Relaxed structures: CoNi4Al2Si3

The amount of Ag in CoNi4Al2Si3 was varied, by putting it in place of one Ni atom (next to 2 Al, 6 Ni and 6 Si) in cells of 20 and 10 atoms. In each cell the atoms and the lattice relaxed.

CoNi4Al2Si3 (Amm2), relaxed in r2SCAN (VASP):
{"group": "Amm2", "cell": {"a": 2.811, "b": 3.968, "c": 19.757}, "sites": [["Al", "2b", 0.5, 0, 0.499], ["Al", "2b", 0.5, 0, 0.7013], ["Co", "2a", 0, 0, 0.0005], ["Ni", "2a", 0, 0, 0.1988], ["Ni", "2a", 0, 0, 0.3935], ["Ni", "2a", 0, 0, 0.6003], ["Ni", "2a", 0, 0, 0.8066], ["Si", "2b", 0.5, 0, 0.0983], ["Si", "2b", 0.5, 0, 0.2971], ["Si", "2b", 0.5, 0, 0.9046]]}

CoNi4Al2Si3 (Amm2), relaxed in LDA (CP2K):
{"group": "Amm2", "cell": {"a": 2.785, "b": 3.927, "c": 19.556}, "sites": [["Al", "2b", 0.5, 0, 0.4991], ["Al", "2b", 0.5, 0, 0.7016], ["Co", "2a", 0, 0, 0.0006], ["Ni", "2a", 0, 0, 0.1982], ["Ni", "2a", 0, 0, 0.3934], ["Ni", "2a", 0, 0, 0.6008], ["Ni", "2a", 0, 0, 0.8066], ["Si", "2b", 0.5, 0, 0.0981], ["Si", "2b", 0.5, 0, 0.2967], ["Si", "2b", 0.5, 0, 0.905]]}

Ag substituting for Ni (next to 2 Al, 6 Ni and 6 Si) in CoNi4Al2Si3 (Amm2), 12.5% Ag, relaxed in r2SCAN (VASP):
20
Lattice="-4.078 0.0353 2.7777 4.078 -0.0353 2.7777 1.9507 10.1985 0" pbc="T T T"
Si 0.03 1.765 1.242
Al -0.147 6.209 1.335
Al -2.023 0.041 1.392
Si 1.924 8.191 1.418
Si 2.077 4.203 1.458
Co 0.022 0.073 2.778
Ni -1.919 2.207 2.778
Ni 1.977 2.209 2.778
Ni 4.211 3.799 2.778
Ag -0.005 4.018 2.778
Ni -2.182 6.116 2.778
Ni 1.848 6.294 2.778
Ni -0.106 8.172 2.778
Ni 3.95 8.176 2.778
Co -2.116 9.975 2.778
Si 2.077 4.203 4.098
Si 1.924 8.191 4.138
Al -2.023 0.041 4.163
Al -0.147 6.209 4.22
Si 0.03 1.765 4.313

Ag substituting for Ni (next to 2 Al, 6 Ni and 6 Si) in CoNi4Al2Si3 (Amm2), 12.5% Ag, relaxed in PBEsol (VASP):
20
Lattice="-4.081 0.0385 2.7789 4.081 -0.0385 2.7789 1.9438 10.186 0" pbc="T T T"
Si 0.039 1.772 1.253
Al -0.18 6.194 1.339
Al -2.021 0.041 1.396
Si 2.086 4.186 1.429
Si 1.915 8.183 1.425
Co 0.03 0.065 2.779
Ni -1.915 2.221 2.779
Ni 2.003 2.2 2.779
Ni 4.207 3.795 2.779
Ag 0.032 4.005 2.779
Ni -2.223 6.151 2.779
Ni 1.814 6.272 2.779
Ni -0.126 8.158 2.779
Ni 3.959 8.159 2.779
Co -2.125 9.972 2.779
Si 2.086 4.186 4.129
Si 1.915 8.183 4.133
Al -2.021 0.041 4.162
Al -0.18 6.194 4.219
Si 0.039 1.772 4.305

Ag substituting for Ni (next to 2 Al, 6 Ni and 6 Si) in CoNi4Al2Si3 (Amm2), 12.5% Ag, relaxed in LDA (CP2K):
20
Lattice="-4.0417 0.0415 2.7488 4.0417 -0.0415 2.7488 1.9167 10.0797 0" pbc="T T T"
Si 0.042 1.749 1.241
Al -0.198 6.136 1.324
Al -2.001 0.042 1.381
Si 2.073 4.146 1.41
Si 1.887 8.094 1.407
Co 0.029 0.056 2.749
Ni -1.893 2.196 2.749
Ni 1.996 2.174 2.749
Ni 4.178 3.759 2.749
Ag 0.042 3.964 2.749
Ni -2.229 6.096 2.749
Ni 1.777 6.205 2.749
Ni -0.132 8.072 2.749
Ni 3.91 8.073 2.749
Co -2.114 9.871 2.749
Al -2.001 0.042 4.117
Si 2.073 4.146 4.087
Si 1.887 8.094 4.09
Al -0.198 6.136 4.173
Si 0.042 1.749 4.257

Ag substituting for Ni (next to 2 Al, 6 Ni and 6 Si) in CoNi4Al2Si3 (Amm2), 25% Ag, relaxed in r2SCAN (VASP):
10
Lattice="0 0 -2.7238 -3.9555 0 0 -1.9777 11.7676 0" pbc="T T T"
Si -3.955 1.725 -1.362
Si -1.978 5.602 -1.362
Al -3.955 7.432 -1.362
Si -1.978 9.602 -1.362
Al -3.955 11.615 -1.362
Ni -1.978 1.876 0
Ag -3.955 4.112 0
Ni -1.978 7.624 0
Ni -3.955 9.511 0
Co -1.978 11.506 0

Ag substituting for Ni (next to 2 Al, 6 Ni and 6 Si) in CoNi4Al2Si3 (Amm2), 25% Ag, relaxed in PBEsol (VASP):
10
Lattice="0 0 -2.7172 -3.9627 0 0 -1.9813 11.6296 0" pbc="T T T"
Si -3.963 1.738 -1.359
Si -1.981 5.457 -1.359
Al -3.963 7.293 -1.359
Si -1.981 9.48 -1.359
Al -3.963 11.509 -1.359
Ni -1.981 1.94 0
Ag -3.963 4.092 0
Ni -1.981 7.507 0
Ni -3.963 9.384 0
Co -1.981 11.379 0

Ag substituting for Ni (next to 2 Al, 6 Ni and 6 Si) in CoNi4Al2Si3 (Amm2), 25% Ag, relaxed in LDA (CP2K):
10
Lattice="0 0 -2.7006 -3.9096 0 0 -1.9548 11.5273 0" pbc="T T T"
Si -3.91 1.719 -1.35
Si -1.955 5.419 -1.35
Al -3.91 7.253 -1.35
Si -1.955 9.404 -1.35
Al -3.91 11.398 -1.35
Ni -1.955 1.89 0
Ag -3.91 4.04 0
Ni -1.955 7.448 0
Ni -3.91 9.306 0
Co -1.955 11.287 0
